Pd2Au3In3 (P-62m)

The starting structure is a calculated one from the Alexandria database (agm003332157).

How was it computed?
Structure relaxed by r2SCAN in the program VASP. Relaxed separately: PBEsol (Quantum ESPRESSO) and the machine-learned potential MACE-MPA-0.

Computing times, on virtual CPUs of a shared Intel Xeon server
Method | k-points | One run
r2SCAN (VASP) | 6×6×11 | not given
r2SCAN (GPAW) | 6×6×11 | 3.1 min on 8 CPUs
PBEsol (Quantum ESPRESSO) | 6×6×11 | not given
SCAN (VASP) | 6×6×11 | not given
MGGAC (VASP) | 6×6×11 | not given
HSE06 (VASP) | 6×6×10 | not given
MACE-MPA-0 | n/a | under 1 s on 1 CPU
One run is the wall time to compute the 8-atom cell from scratch, at fixed geometry with those k-points, plus any analysis of its bands, orbitals and charges, which differs between methods. HSE06 (VASP) takes its exact exchange from every second k-point along each axis.

The density of states is a broadened average over interpolated bands, and can be 20% or more from the value at the Fermi level itself.

What does the calculation predict?
Method | Formation energy (eV/atom) | Volume per atom (Å³) | Bulk modulus (GPa) | Density of states at E_F (states/eV per atom)
r2SCAN | −0.363 | 18.48 | n/a | 0.20
PBEsol | −0.346 | 17.91 | n/a | 0.21
MACE-MPA-0 | −0.309 | 19.31 | 82 | n/a

It has no band gap in r2SCAN. It has none in HSE06 either.

What is known of its stability?
At 0 K, MACE-MPA-0 finds a vibration that is very soft or unstable.

Where are the atoms?
The crystal is hexagonal (P-62m). Its primitive cell in extended XYZ format, in Å:
8
Lattice="7.2455 0 0 -3.6227 6.2748 0 0 0 3.2516" pbc="T T T"
Pd 0 4.183 0
Pd 3.623 2.092 0
In 4.381 0 1.626
In 1.432 2.481 1.626
In -2.191 3.794 1.626
Au 1.638 0 0
Au 2.804 4.856 0
Au -0.819 1.419 0